Relaxed structures: MnPd4Cu3Ni

Hydrostatic pressure was applied to MnPd4Cu3Ni. The atoms and the lattice relaxed at each pressure.

MnPd4Cu3Ni (Fmm2), at 2 GPa, spin-polarized, relaxed in PBEsol:
{"group": "Fmm2", "cell": {"a": 3.754, "b": 11.09, "c": 11.043}, "sites": [["Cu", "4a", 0, 0, 0.6659], ["Cu", "8c", 0, 0.1649, 0.4998], ["Mn", "4a", 0, 0, 0.9971], ["Ni", "4a", 0, 0, 0.3389], ["Pd", "8c", 0, 0.1602, 0.1614], ["Pd", "8c", 0, 0.1613, 0.8379]]}

MnPd4Cu3Ni (Fmm2), at 2 GPa, spin-polarized, relaxed in r2SCAN:
{"group": "Fmm2", "cell": {"a": 3.775, "b": 11.222, "c": 11.165}, "sites": [["Cu", "4a", 0, 0, 0.6674], ["Cu", "8c", 0, 0.1663, 0.4997], ["Mn", "4a", 0, 0, 0.9983], ["Ni", "4a", 0, 0, 0.3363], ["Pd", "8c", 0, 0.1606, 0.1613], ["Pd", "8c", 0, 0.1608, 0.838]]}

MnPd4Cu3Ni (Fmm2), at 4 GPa, spin-polarized, relaxed in PBEsol:
{"group": "Fmm2", "cell": {"a": 3.742, "b": 11.051, "c": 11.006}, "sites": [["Cu", "4a", 0, 0, 0.6657], ["Cu", "8c", 0, 0.1648, 0.4998], ["Mn", "4a", 0, 0, 0.9972], ["Ni", "4a", 0, 0, 0.339], ["Pd", "8c", 0, 0.1602, 0.1614], ["Pd", "8c", 0, 0.1614, 0.8379]]}

MnPd4Cu3Ni (Fmm2), at 4 GPa, spin-polarized, relaxed in r2SCAN:
{"group": "Fmm2", "cell": {"a": 3.762, "b": 11.18, "c": 11.122}, "sites": [["Cu", "4a", 0, 0, 0.6672], ["Cu", "8c", 0, 0.1661, 0.4997], ["Mn", "4a", 0, 0, 0.9983], ["Ni", "4a", 0, 0, 0.3364], ["Pd", "8c", 0, 0.1606, 0.1613], ["Pd", "8c", 0, 0.1608, 0.838]]}

MnPd4Cu3Ni (Fmm2), at 6 GPa, spin-polarized, relaxed in PBEsol:
{"group": "Fmm2", "cell": {"a": 3.73, "b": 11.014, "c": 10.972}, "sites": [["Cu", "4a", 0, 0, 0.6655], ["Cu", "8c", 0, 0.1647, 0.4998], ["Mn", "4a", 0, 0, 0.9972], ["Ni", "4a", 0, 0, 0.339], ["Pd", "8c", 0, 0.1601, 0.1614], ["Pd", "8c", 0, 0.1614, 0.8379]]}

MnPd4Cu3Ni (Fmm2), at 6 GPa, spin-polarized, relaxed in r2SCAN:
{"group": "Fmm2", "cell": {"a": 3.75, "b": 11.139, "c": 11.081}, "sites": [["Cu", "4a", 0, 0, 0.667], ["Cu", "8c", 0, 0.166, 0.4997], ["Mn", "4a", 0, 0, 0.9983], ["Ni", "4a", 0, 0, 0.3365], ["Pd", "8c", 0, 0.1607, 0.1613], ["Pd", "8c", 0, 0.1609, 0.838]]}
